Relaxed structures: Ga3As2Bi

In Ga3As2Bi, one Ga atom in 12 (site 5 of 6) was replaced by Al, Zn or Ge. All runs used one cell of 24 atoms, in which the atoms and the lattice relaxed.

Ga3As2Bi (P1), relaxed in PBE (GPAW):
24
Lattice="0.0051 8.453 -0.0017 2.4384 -4.2236 -6.9484 -10.9836 -2.1199 0.0012" pbc="T T T"
Ga -8.344 -2.117 -6.901
Ga -8.341 2.109 -6.902
Bi -4.099 -4.226 -6.644
Bi -4.096 0 -6.645
Ga -1.556 0.001 -5.63
Ga -1.553 4.228 -5.631
As -8.174 -0.003 -5.45
As -8.176 -4.23 -5.449
Ga -5.844 -0.002 -4.555
Ga -5.842 4.224 -4.556
As -1.196 -2.111 -4.286
As -1.194 2.115 -4.287
Ga 1.192 2.113 -3.436
Ga 1.194 6.34 -3.437
As -5.33 -2.114 -3.254
As -5.327 2.112 -3.255
Ga -2.929 -2.117 -2.47
Ga -2.926 2.109 -2.471
As -9.329 -2.118 -2.06
As -9.326 2.108 -2.061
Ga -6.922 -2.117 -1.34
Ga -6.92 2.109 -1.341
Bi -2.387 -0.003 -0.872
Bi -2.385 4.224 -0.873

Al substituting for Ga (site 5 of 6) in Ga3As2Bi (P1), 1 in 12, relaxed in PBE (GPAW):
24
Lattice="0.0051 8.4489 -0.0017 2.4384 -4.2216 -6.9441 -10.985 -2.1188 0.0005" pbc="T T T"
Ga -8.345 -2.116 -6.898
Ga -8.351 2.108 -6.907
Bi -4.088 -4.224 -6.637
Bi -4.103 -0.002 -6.645
Ga -1.56 0.002 -5.639
Al -1.551 4.227 -5.591
As -8.173 -0.001 -5.45
As -8.176 -4.229 -5.45
Ga -5.846 -0.002 -4.551
Ga -5.841 4.222 -4.559
As -1.196 -2.108 -4.287
As -1.194 2.113 -4.288
Ga 1.193 2.111 -3.438
Ga 1.197 6.339 -3.437
As -5.331 -2.114 -3.254
As -5.327 2.111 -3.254
Ga -2.929 -2.11 -2.466
Ga -2.926 2.101 -2.467
As -9.327 -2.117 -2.061
As -9.326 2.107 -2.062
Ga -6.923 -2.113 -1.339
Ga -6.921 2.104 -1.342
Bi -2.402 -0.003 -0.857
Bi -2.382 4.221 -0.879

Zn substituting for Ga (site 5 of 6) in Ga3As2Bi (P1), 1 in 12, relaxed in PBE (GPAW):
24
Lattice="0.0052 8.2627 -0.0017 2.4042 -4.1283 -7.0327 -11.003 -2.0726 -0.0599" pbc="T T T"
Ga -8.431 2.062 -7.077
Ga -8.413 -2.071 -7.045
Bi -4.105 -0.007 -6.758
Bi -4.038 -4.122 -6.729
Ga -1.569 -0.001 -5.688
As -8.235 -4.14 -5.568
As -8.225 0.002 -5.572
Zn -1.578 4.134 -5.576
Ga -5.888 -4.133 -4.727
Ga -5.892 -0.001 -4.684
As -1.204 -2.057 -4.339
As -1.204 2.06 -4.342
Ga 1.158 -2.046 -3.478
Ga 1.161 2.048 -3.481
As -5.344 -2.071 -3.355
As -5.346 2.071 -3.355
Ga -2.939 -2.002 -2.564
Ga -2.936 1.991 -2.564
As -9.342 -2.072 -2.124
As -9.374 2.062 -2.142
Ga -6.972 2.027 -1.464
Ga -6.946 -2.036 -1.446
Bi -2.405 4.129 -0.895
Bi -2.467 -0.004 -0.765

Ge substituting for Ga (site 5 of 6) in Ga3As2Bi (P1), 1 in 12, relaxed in PBE (GPAW):
24
Lattice="0.0116 8.5027 0.0255 2.4598 -4.2688 -6.9814 -11.0149 -2.1408 0.0229" pbc="T T T"
Ga -8.315 -2.149 -6.893
Ga -8.298 2.101 -6.855
Bi -4.136 -4.3 -6.665
Bi -4.108 -0.03 -6.642
Ge -1.523 4.249 -5.677
Ga -1.557 -0.011 -5.649
As -8.182 -4.273 -5.457
As -8.192 -0.029 -5.439
Ga -5.859 -0.015 -4.546
Ga -5.849 4.231 -4.497
As -1.196 -2.146 -4.278
As -1.196 2.126 -4.282
Ga 1.222 2.138 -3.439
Ga -9.772 4.225 -3.404
As -5.359 -2.14 -3.257
As -5.345 2.1 -3.235
Ga -2.969 -2.186 -2.472
Ga -2.953 2.157 -2.455
As -9.375 -2.141 -2.048
As -9.337 2.104 -2.026
Ga -6.95 -2.163 -1.342
Ga -6.922 2.124 -1.307
Bi -2.331 -0.024 -0.94
Bi -2.365 4.236 -0.831
